Relaxed structures: Ca2PtAs2

The outermost plane of As on both faces of a (001) film of Ca2PtAs2 was replaced by P, Sb or Bi. The film has 10 atoms in its cell. They relaxed, at the in-plane lattice that an earlier step gave it.

A (001) film of Ca2PtAs2, about 10 Å thick (on the ordered crystal's own axes), relaxed in PBEsol (our DFT code):
10
Lattice="4.3268 0 0 -2.1634 5.2775 0 0 0 20.6538" pbc="T T F"
As 0 0.693 6.429
Ca 0 3.756 6.924
Pt 2.163 1.514 7.348
As 2.163 3.146 9.248
Ca 0 0.912 9.35
Ca 0 3.869 11.303
As 2.163 1.636 11.405
Pt 2.163 3.267 13.306
Ca 0 1.026 13.73
As 0 4.089 14.225

A (001) film of Ca2PtAs2, about 10 Å thick (on the ordered crystal's own axes), relaxed in SG4 (VASP):
10
Lattice="4.3268 0 0 -2.1634 5.2775 0 0 0 20.6538" pbc="T T F"
As 0 0.69 6.427
Ca 0 3.753 6.935
Pt 2.163 1.509 7.343
As 2.163 3.141 9.243
Ca 0 0.908 9.355
Ca 0 3.874 11.298
As 2.163 1.641 11.411
Pt 2.163 3.273 13.31
Ca 0 1.028 13.719
As 0 4.092 14.226

A (001) film of Ca2PtAs2, about 10 Å thick (on the ordered crystal's own axes), relaxed in r2SCAN (our DFT code):
10
Lattice="4.3268 0 0 -2.1634 5.2775 0 0 0 20.6538" pbc="T T F"
As 0 0.749 6.346
Ca 0 3.797 6.816
Pt 2.163 1.562 7.314
Ca 0 0.92 9.306
As 2.163 3.148 9.258
Ca 0 3.862 11.348
As 2.163 1.634 11.396
Pt 2.163 3.22 13.34
Ca 0 0.985 13.838
As 0 4.033 14.308

A (001) film of Ca2PtAs2, about 10 Å thick (on the ordered crystal's own axes), with P for the outermost As, relaxed in PBEsol (our DFT code):
10
Lattice="4.3268 0 0 -2.1634 5.2775 0 0 0 20.7965" pbc="T T F"
P 0 0.776 6.697
Ca 0 3.766 7.039
Pt 2.163 1.465 7.388
As 2.163 3.146 9.304
Ca 0 0.921 9.467
Ca 0 3.86 11.33
As 2.163 1.636 11.493
Pt 2.163 3.317 13.408
Ca 0 1.015 13.758
P 0 4.005 14.099

A (001) film of Ca2PtAs2, about 10 Å thick (on the ordered crystal's own axes), with P for the outermost As, relaxed in SG4 (VASP):
10
Lattice="4.3268 0 0 -2.1634 5.2775 0 0 0 20.7965" pbc="T T F"
P 0 0.777 6.695
Ca 0 3.765 7.045
Pt 2.163 1.463 7.386
As 2.163 3.139 9.302
Ca 0 0.916 9.469
Ca 0 3.866 11.328
As 2.163 1.642 11.495
Pt 2.163 3.319 13.411
Ca 0 1.017 13.751
P 0 4.005 14.101

A (001) film of Ca2PtAs2, about 10 Å thick (on the ordered crystal's own axes), with P for the outermost As, relaxed in r2SCAN (our DFT code):
10
Lattice="4.3268 0 0 -2.1634 5.2775 0 0 0 20.7965" pbc="T T F"
P 0 0.796 6.62
Ca 0 3.792 6.943
Pt 2.163 1.494 7.35
As 2.163 3.146 9.311
Ca 0 0.928 9.425
Ca 0 3.854 11.371
As 2.163 1.635 11.486
Pt 2.163 3.288 13.447
Ca 0 0.989 13.853
P 0 3.986 14.176

A (001) film of Ca2PtAs2, about 10 Å thick (on the ordered crystal's own axes), with Sb for the outermost As, relaxed in PBEsol (our DFT code):
10
Lattice="4.3268 0 0 -2.1634 5.2775 0 0 0 20.7965" pbc="T T F"
Sb 0 0.674 6.148
Ca 0 3.746 7.022
Pt 2.163 1.56 7.43
As 2.163 3.152 9.337
Ca 0 0.905 9.38
Ca 0 3.877 11.417
As 2.163 1.629 11.459
Pt 2.163 3.222 13.367
Ca 0 1.035 13.775
Sb 0 4.108 14.649

A (001) film of Ca2PtAs2, about 10 Å thick (on the ordered crystal's own axes), with Sb for the outermost As, relaxed in SG4 (VASP):
10
Lattice="4.3268 0 0 -2.1634 5.2775 0 0 0 20.7965" pbc="T T F"
Sb 0 0.675 6.146
Ca 0 3.75 7.036
Pt 2.163 1.559 7.421
As 2.163 3.148 9.332
Ca 0 0.902 9.384
Ca 0 3.88 11.412
As 2.163 1.634 11.464
Pt 2.163 3.222 13.376
Ca 0 1.031 13.76
Sb 0 4.107 14.65

A (001) film of Ca2PtAs2, about 10 Å thick (on the ordered crystal's own axes), with Sb for the outermost As, relaxed in r2SCAN (our DFT code):
10
Lattice="4.3268 0 0 -2.1634 5.2775 0 0 0 20.7965" pbc="T T F"
Sb 0 0.72 6.059
Ca 0 3.775 6.926
Pt 2.163 1.583 7.396
Ca 0 0.911 9.346
As 2.163 3.151 9.34
As 2.163 1.631 11.457
Ca 0 3.87 11.451
Pt 2.163 3.199 13.4
Ca 0 1.007 13.87
Sb 0 4.062 14.738

A (001) film of Ca2PtAs2, about 10 Å thick (on the ordered crystal's own axes), with Bi for the outermost As, relaxed in PBEsol (our DFT code):
10
Lattice="4.3268 0 0 -2.1634 5.2775 0 0 0 20.7965" pbc="T T F"
Bi 0 0.685 5.948
Ca 0 3.752 7.087
Pt 2.163 1.596 7.429
Ca 0 0.904 9.342
As 2.163 3.157 9.349
As 2.163 1.624 11.447
Ca 0 3.877 11.454
Pt 2.163 3.186 13.368
Ca 0 1.029 13.71
Bi 0 4.097 14.848

A (001) film of Ca2PtAs2, about 10 Å thick (on the ordered crystal's own axes), with Bi for the outermost As, relaxed in SG4 (VASP):
10
Lattice="4.3268 0 0 -2.1634 5.2775 0 0 0 20.7965" pbc="T T F"
Bi 0 0.693 5.942
Ca 0 3.763 7.103
Pt 2.163 1.601 7.419
Ca 0 0.902 9.344
As 2.163 3.153 9.346
As 2.163 1.628 11.45
Ca 0 3.88 11.452
Pt 2.163 3.181 13.377
Ca 0 1.018 13.694
Bi 0 4.088 14.854

A (001) film of Ca2PtAs2, about 10 Å thick (on the ordered crystal's own axes), with Bi for the outermost As, relaxed in r2SCAN (our DFT code):
10
Lattice="4.3268 0 0 -2.1634 5.2775 0 0 0 20.7965" pbc="T T F"
Bi 0 0.713 5.864
Ca 0 3.766 6.998
Pt 2.163 1.606 7.397
Ca 0 0.911 9.316
As 2.163 3.155 9.346
As 2.163 1.627 11.45
Ca 0 3.871 11.48
Pt 2.163 3.176 13.399
Ca 0 1.016 13.798
Bi 0 4.069 14.933
